Relaxed structures: AlN

One point defect at a time was put into AlN: N vacancy; N interstitial; H interstitial. The perfect cell has 36 atoms. Its lattice was held, and the atoms relaxed.

A neutral H interstitial in AlN (P63mc), 36-atom cell, spin-polarized, relaxed in PBE (VASP):
{"group": "R3m", "cell": {"a": 9.386, "c": 15.049}, "sites": [["Al", "9b", 0.11, 0.555, 0.6559], ["Al", "9b", 0.1103, 0.2207, 0.6568], ["Al", "9b", 0.1106, 0.5553, 0.9914], ["Al", "9b", 0.2193, 0.1097, 0.1568], ["Al", "9b", 0.2216, 0.1108, 0.4905], ["Al", "9b", 0.2222, 0.4444, 0.4906], ["H", "3a", 0, 0, 0.1035], ["N", "9b", 0.1077, 0.5539, 0.865], ["N", "9b", 0.1099, 0.555, 0.5292], ["N", "9b", 0.111, 0.2219, 0.5297], ["N", "9b", 0.2214, 0.4428, 0.6949], ["N", "9b", 0.2218, 0.1109, 0.697], ["N", "9b", 0.2222, 0.4443, 0.0302]]}
